Crystal record: ZrNbTa2SiGe (Imm2)

This crystal was built from ZrNbV2Ge2 (P4mm) by replacing V by Ta, then replacing 50% of the Ge by Si in an ordered pattern.

How was it computed?
Structure relaxed by r2SCAN in the program VASP. Also run on that structure: AM05 (VASP). Relaxed separately: PBEsol (GPAW) and the machine-learned potential MACE-MPA-0.

Computing times, on virtual CPUs of a shared Intel Xeon server
Method | k-points | One run
r2SCAN (VASP) | 6×6×6 | not given
r2SCAN (GPAW) | 6×6×6 | 11 min on 8 CPUs
PBEsol (GPAW) | 6×6×6 | 3.2 min on 8 CPUs
AM05 (VASP) | 6×6×6 | not given
MACE-MPA-0 | n/a | under 1 s on 1 CPU
One run is the wall time to compute the 12-atom cell from scratch, at fixed geometry with those k-points, plus any analysis of its bands, orbitals and charges, which differs between methods.

The density of states is a broadened average over interpolated bands, and can be 20% or more from the value at the Fermi level itself.

Where are the atoms?
Orthorhombic, Imm2 (No. 44), with a = 5.360 Å, b = 5.362 Å, c = 14.734 Å
Ta 8e (0.250, 0.252, 0.1838)
Si 2a (0, 0, 0.8158), 2b (0, 1/2, 0.0502)
Ge 2a (0, 0, 0.3176), 2b (1/2, 0, 0.0482)
Zr 2a (0, 0, 0.9999), 2a (0, 0, 0.5016)
Nb 2b (0, 1/2, 0.3616), 2b (1/2, 0, 0.3638)

What is known of its stability?
At 0 K, MACE-MPA-0 finds almost no stiffness against one strain.

What does the calculation predict?
Property | Method and value
Formation energy (eV/atom) | r2SCAN gives −0.579, PBEsol gives −0.571, MACE-MPA-0 gives −0.521
Volume per atom (Å³) | r2SCAN gives 17.64, PBEsol gives 17.30, MACE-MPA-0 gives 17.78
Density of states within 0.4 eV of E_F (states/eV per atom) | r2SCAN gives 0.41, PBEsol gives 0.46, AM05 gives 0.47

It has no band gap in r2SCAN, and the states at the Fermi level are mainly Nb d, Ta d and Zr d.